Relaxed structures: TiO2

In TiO2, every O atom was replaced by S or Se. Each began in the structure of TiO2, and the atoms and the lattice relaxed within its symmetry.

TiO2 (P21/c), relaxed in LDA+U (VASP):
{"group": "P2_1/c", "cell": {"a": 4.787, "b": 4.873, "c": 4.975, "beta": 99.99}, "sites": [["O", "4e", 0.0583, 0.7409, 0.5199], ["O", "4e", 0.4305, 0.1638, 0.6601], ["Ti", "4e", 0.2213, 0.0479, 0.2927]]}

TiO2 (P21/c), relaxed in LAK (VASP):
{"group": "P2_1/c", "cell": {"a": 4.855, "b": 4.901, "c": 5.09, "beta": 99.76}, "sites": [["O", "4e", 0.0538, 0.7425, 0.5343], ["O", "4e", 0.4357, 0.1779, 0.6467], ["Ti", "4e", 0.2233, 0.0511, 0.2876]]}

TiO2 (P21/c), relaxed in r2SCANh (our DFT code):
{"group": "P2_1/c", "cell": {"a": 4.791, "b": 4.85, "c": 5.025, "beta": 99.84}, "sites": [["O", "4e", 0.0533, 0.7421, 0.5371], ["O", "4e", 0.4364, 0.1782, 0.6471], ["Ti", "4e", 0.2233, 0.0542, 0.2857]]}

TiS2 (P21/c), relaxed in r2SCAN (our DFT code):
{"group": "P2_1/c", "cell": {"a": 5.906, "b": 6.006, "c": 6.149, "beta": 99.48}, "sites": [["S", "4e", 0.0702, 0.7353, 0.5122], ["S", "4e", 0.4258, 0.1571, 0.6594], ["Ti", "4e", 0.2112, 0.0649, 0.2914]]}

TiS2 (P21/c), relaxed in PBEsol (our DFT code):
{"group": "P2_1/c", "cell": {"a": 5.79, "b": 5.92, "c": 6.087, "beta": 99.07}, "sites": [["S", "4e", 0.0773, 0.7335, 0.5097], ["S", "4e", 0.4249, 0.1521, 0.6645], ["Ti", "4e", 0.2082, 0.0653, 0.2921]]}

TiS2 (P21/c), relaxed in r2SCANh (our DFT code):
{"group": "P2_1/c", "cell": {"a": 5.89, "b": 6.001, "c": 6.128, "beta": 99.4}, "sites": [["S", "4e", 0.0695, 0.7351, 0.5118], ["S", "4e", 0.4251, 0.157, 0.6586], ["Ti", "4e", 0.2114, 0.065, 0.2915]]}

TiS2 (P21/c), relaxed in HSE06 (our DFT code):
{"group": "P2_1/c", "cell": {"a": 5.865, "b": 5.99, "c": 6.112, "beta": 99.42}, "sites": [["S", "4e", 0.0685, 0.7353, 0.5114], ["S", "4e", 0.4251, 0.1567, 0.6572], ["Ti", "4e", 0.2116, 0.0642, 0.2916]]}

TiS2 (P21/c), relaxed in optB88-vdW (CP2K):
{"group": "P2_1/c", "cell": {"a": 5.912, "b": 6.027, "c": 6.144, "beta": 98.98}, "sites": [["S", "4e", 0.0747, 0.7335, 0.5093], ["S", "4e", 0.4235, 0.1511, 0.6676], ["Ti", "4e", 0.2104, 0.0664, 0.2927]]}

TiSe2 (P21/c), relaxed in r2SCAN (our DFT code):
{"group": "P2_1/c", "cell": {"a": 6.233, "b": 6.325, "c": 6.487, "beta": 99.34}, "sites": [["Se", "4e", 0.0711, 0.7351, 0.5113], ["Se", "4e", 0.4243, 0.1549, 0.6615], ["Ti", "4e", 0.2111, 0.0648, 0.2923]]}

TiSe2 (P21/c), relaxed in PBEsol (our DFT code):
{"group": "P2_1/c", "cell": {"a": 6.106, "b": 6.222, "c": 6.444, "beta": 99.06}, "sites": [["Se", "4e", 0.0783, 0.7339, 0.5098], ["Se", "4e", 0.4243, 0.1523, 0.6645], ["Ti", "4e", 0.2075, 0.0649, 0.2924]]}

TiSe2 (P21/c), relaxed in LDA+U (VASP):
{"group": "P2_1/c", "cell": {"a": 5.999, "b": 6.439, "c": 6.147, "beta": 97.38}, "sites": [["Se", "4e", 0.076, 0.7198, 0.4929], ["Se", "4e", 0.408, 0.1129, 0.7072], ["Ti", "4e", 0.2168, 0.0555, 0.3124]]}

TiSe2 (P21/c), relaxed in GAM (VASP):
{"group": "P2_1/c", "cell": {"a": 6.427, "b": 6.454, "c": 6.717, "beta": 101.62}, "sites": [["Se", "4e", 0.058, 0.7396, 0.5394], ["Se", "4e", 0.4371, 0.1799, 0.6321], ["Ti", "4e", 0.2154, 0.0746, 0.2756]]}

TiSe2 (P21/c), relaxed in LAK (VASP):
{"group": "P2_1/c", "cell": {"a": 6.351, "b": 6.401, "c": 6.599, "beta": 99.86}, "sites": [["Se", "4e", 0.0645, 0.738, 0.5163], ["Se", "4e", 0.4282, 0.1655, 0.6497], ["Ti", "4e", 0.2125, 0.0641, 0.2897]]}

TiSe2 (P21/c), relaxed in r2SCANh (our DFT code):
{"group": "P2_1/c", "cell": {"a": 6.215, "b": 6.32, "c": 6.46, "beta": 99.22}, "sites": [["Se", "4e", 0.0704, 0.7349, 0.5106], ["Se", "4e", 0.4234, 0.1548, 0.6607], ["Ti", "4e", 0.2112, 0.0648, 0.2923]]}

TiSe2 (P21/c), relaxed in HSE06 (our DFT code):
{"group": "P2_1/c", "cell": {"a": 6.186, "b": 6.312, "c": 6.445, "beta": 99.15}, "sites": [["Se", "4e", 0.0698, 0.7348, 0.5096], ["Se", "4e", 0.423, 0.1538, 0.6597], ["Ti", "4e", 0.2113, 0.0639, 0.2925]]}

TiSe2 (P21/c), relaxed in optB88-vdW (CP2K):
{"group": "P2_1/c", "cell": {"a": 6.262, "b": 6.375, "c": 6.5, "beta": 98.86}, "sites": [["Se", "4e", 0.0752, 0.733, 0.5091], ["Se", "4e", 0.421, 0.1474, 0.6706], ["Ti", "4e", 0.2108, 0.0662, 0.2939]]}
